Relaxed structures: Sr2CN2ClBr

The amount of Ga in Sr2CN2ClBr was varied, by putting it in place of one C atom in cells of 56 and 28 atoms. In each cell the atoms and the lattice relaxed.

Sr2CN2ClBr (Cm), relaxed in r2SCAN+D4:
{"group": "Cm", "cell": {"a": 9.819, "b": 4.287, "c": 7.384, "beta": 97.56}, "sites": [["Br", "2a", 0.309, 0, 0.1334], ["C", "2a", 0.1812, 0.5, 0.7795], ["Cl", "2a", 0.0507, 0, 0.433], ["N", "2a", 0.0668, 0.5, 0.8304], ["N", "2a", 0.2958, 0.5, 0.7294], ["Sr", "2a", 0.3643, 0, 0.5587], ["Sr", "2a", 0.4996, 0.5, 0.0021]]}

Ga substituting for C in Sr2CN2ClBr (Cm), 12.5% Ga, spin-polarized, relaxed in HSE06:
56
Lattice="-1.0189 8.5908 7.4333 -1.0189 -8.5908 7.4333 8.9254 0 7.3748" pbc="T T T"
N 1.265 0 2.237
Sr 0.703 -2.154 3.301
Sr 0.703 2.154 3.301
Br 5.96 0 6.348
Br 1.045 -2.159 6.405
Br 1.045 2.159 6.405
Sr -0.978 -4.329 7.408
Sr -0.988 0 7.423
Sr -0.978 4.329 7.408
Sr 3.937 -2.124 7.451
Sr 8.872 0 7.532
Sr 3.937 2.124 7.451
N 3.089 -4.295 8.672
N 3.097 0 8.704
N 3.089 4.295 8.672
C 1.919 -4.311 9.049
C 6.815 -2.2 9.026
C 6.815 2.2 9.026
C 1.919 4.311 9.049
C 1.926 0 9.069
N 0.751 -4.319 9.421
N 5.651 -2.158 9.416
N 0.755 0 9.43
N 5.651 2.158 9.416
N 0.751 4.319 9.421
Sr 4.824 -4.319 10.642
Sr 4.824 4.319 10.642
Sr -0.083 -2.164 10.694
Sr 4.832 0 10.704
Sr -0.083 2.164 10.694
Cl 2.892 -6.652 11.382
Cl 2.892 6.652 11.382
Cl 2.881 -2.177 11.634
Cl 2.881 2.177 11.634
Cl 7.829 -4.386 11.652
Cl 7.693 0 11.717
Cl 7.829 4.386 11.652
Br 4.946 -4.412 13.763
Br 5.001 0 13.818
Br 4.946 4.412 13.763
Br 0.033 -2.054 13.899
Br 0.033 2.054 13.899
Sr 3.038 -2.213 14.786
Sr 3.038 2.213 14.786
N 7.127 -2.18 16.043
N 2.491 0 15.983
N 7.127 2.18 16.043
N 6.955 -6.351 16.071
N 6.955 6.351 16.071
C 5.959 -2.207 16.418
C 5.959 2.207 16.418
N 4.792 -2.224 16.791
N 4.792 2.224 16.791
Ga 0.932 0 16.869
Sr 4.135 0 18.028
Cl 6.909 0 18.987

Ga substituting for C in Sr2CN2ClBr (Cm), 12.5% Ga, spin-polarized, relaxed in PBEsol:
56
Lattice="-1.0178 8.5076 7.2361 -1.0178 -8.5076 7.2361 8.8807 0 7.1741" pbc="T T T"
N 1.298 0 2.16
Sr 0.723 -2.19 3.216
Sr 0.723 2.19 3.216
Br 5.943 0 6.207
Br 1.013 -2.138 6.264
Br 1.013 2.138 6.264
Sr -0.994 -4.274 7.19
Sr 3.911 -2.12 7.175
Sr -0.992 0 7.209
Sr 3.911 2.12 7.175
Sr -0.994 4.274 7.19
Sr 8.813 0 7.255
N 3.077 -4.259 8.419
N 3.09 0 8.417
N 3.077 4.259 8.419
C 1.901 -4.268 8.803
C 6.788 -2.171 8.767
C 1.915 0 8.802
C 6.788 2.171 8.767
C 1.901 4.268 8.803
N 5.611 -2.139 9.148
N 5.611 2.139 9.148
N 0.724 -4.269 9.182
N 0.74 0 9.183
N 0.724 4.269 9.182
Sr 4.786 -4.264 10.367
Sr -0.084 -2.128 10.426
Sr 4.808 0 10.384
Sr -0.084 2.128 10.426
Sr 4.786 4.264 10.367
Cl 2.826 -6.529 11.201
Cl 2.826 6.529 11.201
Cl 7.776 -4.34 11.315
Cl 2.85 -2.135 11.307
Cl 7.711 0 11.332
Cl 2.85 2.135 11.307
Cl 7.776 4.34 11.315
Br 4.936 -4.326 13.429
Br 5.009 0 13.434
Br 4.936 4.326 13.429
Br 0.014 -2.055 13.557
Br 0.014 2.055 13.557
Sr 3.001 -2.143 14.382
Sr 3.001 2.143 14.382
N 6.943 -6.308 15.621
N 7.092 -2.146 15.617
N 2.538 0 15.581
N 7.092 2.146 15.617
N 6.943 6.308 15.621
C 5.915 -2.181 15.997
C 5.915 2.181 15.997
N 4.74 -2.209 16.375
Ga 0.996 0 16.412
N 4.74 2.209 16.375
Sr 4.069 0 17.564
Cl 6.864 0 18.522

Ga substituting for C in Sr2CN2ClBr (Cm), 12.5% Ga, spin-polarized, relaxed in r2SCAN:
56
Lattice="-1.0159 8.5931 7.3506 -1.0159 -8.5931 7.3506 8.9436 0 7.2989" pbc="T T T"
N 1.315 0 2.189
Sr 0.731 -2.206 3.269
Sr 0.731 2.206 3.269
Br 5.98 0 6.307
Br 1.025 -2.158 6.356
Br 1.025 2.158 6.356
Sr -0.992 -4.317 7.318
Sr 3.942 -2.141 7.311
Sr -0.995 0 7.334
Sr 3.942 2.141 7.311
Sr -0.992 4.317 7.318
Sr 8.863 0 7.392
N 3.096 -4.304 8.566
N 3.109 0 8.568
N 3.096 4.304 8.566
C 1.926 -4.313 8.949
C 6.841 -2.194 8.921
C 1.938 0 8.949
C 6.841 2.194 8.921
C 1.926 4.313 8.949
N 0.754 -4.314 9.326
N 5.67 -2.162 9.3
N 0.767 0 9.325
N 5.67 2.162 9.3
N 0.754 4.314 9.326
Sr 4.833 -4.312 10.537
Sr 4.833 4.312 10.537
Sr -0.07 -2.151 10.585
Sr 4.853 0 10.555
Sr -0.07 2.151 10.585
Cl 2.87 -6.576 11.38
Cl 2.87 6.576 11.38
Cl 7.841 -4.382 11.502
Cl 2.883 -2.16 11.489
Cl 7.764 0 11.525
Cl 2.883 2.16 11.489
Cl 7.841 4.382 11.502
Br 4.981 -4.371 13.644
Br 5.045 0 13.649
Br 4.981 4.371 13.644
Br 0.026 -2.074 13.763
Br 0.026 2.074 13.763
Sr 3.042 -2.175 14.621
Sr 3.042 2.175 14.621
N 2.552 0 15.834
N 6.992 -6.369 15.89
N 7.142 -2.169 15.883
N 7.142 2.169 15.883
N 6.992 6.369 15.89
C 5.971 -2.201 16.261
C 5.971 2.201 16.261
N 4.8 -2.226 16.635
Ga 0.996 0 16.625
N 4.8 2.226 16.635
Sr 4.11 0 17.848
Cl 6.923 0 18.813

Ga substituting for C in Sr2CN2ClBr (Cm), 12.5% Ga, spin-polarized, relaxed in r2SCAN+D4:
56
Lattice="-1.0215 8.5548 7.3147 -1.0215 -8.5548 7.3147 8.9433 0 7.2564" pbc="T T T"
N 1.306 0 2.179
Sr 0.729 -2.187 3.257
Sr 0.729 2.187 3.257
Br 1.026 -2.147 6.329
Br 5.986 0 6.276
Br 1.026 2.147 6.329
Sr -0.991 -4.3 7.272
Sr 3.941 -2.131 7.259
Sr -1.001 0 7.289
Sr 8.874 0 7.34
Sr 3.941 2.131 7.259
Sr -0.991 4.3 7.272
N 3.092 -4.285 8.518
N 3.102 0 8.521
N 3.092 4.285 8.518
C 1.922 -4.295 8.903
C 6.839 -2.185 8.87
C 1.932 0 8.904
C 6.839 2.185 8.87
C 1.922 4.295 8.903
N 5.668 -2.153 9.249
N 5.668 2.153 9.249
N 0.751 -4.299 9.281
N 0.762 0 9.281
N 0.751 4.299 9.281
Sr 4.826 -4.291 10.486
Sr -0.079 -2.145 10.538
Sr 4.847 0 10.505
Sr -0.079 2.145 10.538
Sr 4.826 4.291 10.486
Cl 2.865 -6.548 11.323
Cl 2.865 6.548 11.323
Cl 7.835 -4.364 11.441
Cl 2.874 -2.152 11.43
Cl 2.874 2.152 11.43
Cl 7.835 4.364 11.441
Cl 7.747 0 11.469
Br 4.982 -4.352 13.576
Br 5.036 0 13.586
Br 4.982 4.352 13.576
Br 0.03 -2.063 13.695
Br 0.03 2.063 13.695
Sr 3.036 -2.173 14.535
Sr 3.036 2.173 14.535
N 2.532 0 15.749
N 6.984 -6.34 15.802
N 7.131 -2.162 15.798
N 7.131 2.162 15.798
N 6.984 6.34 15.802
C 5.96 -2.191 16.176
C 5.96 2.191 16.176
Ga 0.968 0 16.537
N 4.79 -2.213 16.551
N 4.79 2.213 16.551
Sr 4.093 0 17.77
Cl 6.908 0 18.719

Ga substituting for C in Sr2CN2ClBr (Cm), 25% Ga, spin-polarized, relaxed in HSE06:
28
Lattice="-1.0816 4.297 7.3592 -1.0816 -4.297 7.3592 10.1414 0 -0.1182" pbc="T T T"
Sr 10.069 0 -0.017
N 4.575 0 1.05
Ga 2.964 0 1.829
N 1.288 0 2.197
Sr 6.21 0 3.109
Cl 3.98 -1.977 3.962
Cl 3.98 1.977 3.962
Cl 8.958 0 4.215
Br 6.118 0 6.249
Br 1.065 -2.253 6.416
Br 1.065 2.253 6.416
Sr 4.082 -2.075 7.227
Sr 4.082 2.075 7.227
Sr -1.007 0 7.351
N 8.138 -2.053 8.473
N 3.083 0 8.549
N 8.138 2.053 8.473
C 6.975 -2.062 8.852
C 1.916 0 8.941
C 6.975 2.062 8.852
N 5.807 -2.085 9.233
N 5.807 2.085 9.233
N 0.752 0 9.327
Sr 4.859 0 10.484
Sr -0.323 -2.121 10.633
Sr -0.323 2.121 10.633
Cl 7.871 0 11.479
Br 4.961 0 13.558

Ga substituting for C in Sr2CN2ClBr (Cm), 25% Ga, spin-polarized, relaxed in PBEsol:
28
Lattice="-1.0792 4.2511 7.21 -1.0792 -4.2511 7.21 10.0519 0 -0.1257" pbc="T T T"
Sr 9.967 0 -0.062
N 4.608 0 1.017
Ga 3.024 0 1.76
N 1.321 0 2.141
Sr 6.111 0 3.028
Cl 3.88 -1.997 3.926
Cl 3.88 1.997 3.926
Cl 8.913 0 4.055
Br 6.065 0 6.119
Br 1.011 -2.22 6.311
Br 1.011 2.22 6.311
Sr 4.02 -2.085 7.057
Sr 4.02 2.085 7.057
Sr -1.025 0 7.163
N 8.085 -2.044 8.289
N 8.085 2.044 8.289
N 3.048 0 8.353
C 6.911 -2.039 8.673
C 6.911 2.039 8.673
C 1.876 0 8.752
N 5.736 -2.045 9.058
N 0.703 0 9.144
N 5.736 2.045 9.058
Sr 4.783 0 10.277
Sr -0.31 -2.059 10.428
Sr -0.31 2.059 10.428
Cl 7.79 0 11.227
Br 4.944 0 13.299

Ga substituting for C in Sr2CN2ClBr (Cm), 25% Ga, spin-polarized, relaxed in r2SCAN:
28
Lattice="-1.078 4.2929 7.3256 -1.078 -4.2929 7.3256 10.1196 0 -0.1159" pbc="T T T"
Sr 10.038 0 -0.039
N 4.596 0 1.046
Ga 3.002 0 1.789
N 1.323 0 2.176
Sr 6.167 0 3.092
Cl 3.942 -2.024 3.99
Cl 3.942 2.024 3.99
Cl 8.957 0 4.148
Br 6.111 0 6.225
Br 1.038 -2.233 6.393
Br 1.038 2.233 6.393
Sr 4.065 -2.089 7.182
Sr 4.065 2.089 7.182
Sr -1.019 0 7.296
N 8.132 -2.061 8.438
N 8.132 2.061 8.438
N 3.075 0 8.502
C 6.965 -2.063 8.821
C 6.965 2.063 8.821
C 1.907 0 8.899
N 5.794 -2.076 9.203
N 5.794 2.076 9.203
N 0.739 0 9.289
Sr 4.84 0 10.449
Sr -0.305 -2.094 10.59
Sr -0.305 2.094 10.59
Cl 7.855 0 11.413
Br 4.983 0 13.518

Ga substituting for C in Sr2CN2ClBr (Cm), 25% Ga, spin-polarized, relaxed in r2SCAN+D4:
28
Lattice="-1.0817 4.2709 7.2936 -1.0817 -4.2709 7.2936 10.1169 0 -0.1208" pbc="T T T"
Sr 10.04 0 -0.053
N 4.594 0 1.04
Ga 3.001 0 1.783
N 1.322 0 2.165
Sr 6.16 0 3.08
Cl 3.932 -2.012 3.973
Cl 3.932 2.012 3.973
Cl 8.95 0 4.119
Br 6.112 0 6.193
Br 1.04 -2.225 6.365
Br 1.04 2.225 6.365
Sr 4.058 -2.078 7.14
Sr 4.058 2.078 7.14
Sr -1.015 0 7.253
N 8.125 -2.047 8.394
N 8.125 2.047 8.394
N 3.069 0 8.46
C 6.958 -2.049 8.778
C 6.958 2.049 8.778
C 1.902 0 8.858
N 5.788 -2.063 9.16
N 0.735 0 9.249
N 5.788 2.063 9.16
Sr 4.826 0 10.408
Sr -0.308 -2.082 10.547
Sr -0.308 2.082 10.547
Cl 7.841 0 11.363
Br 4.977 0 13.462
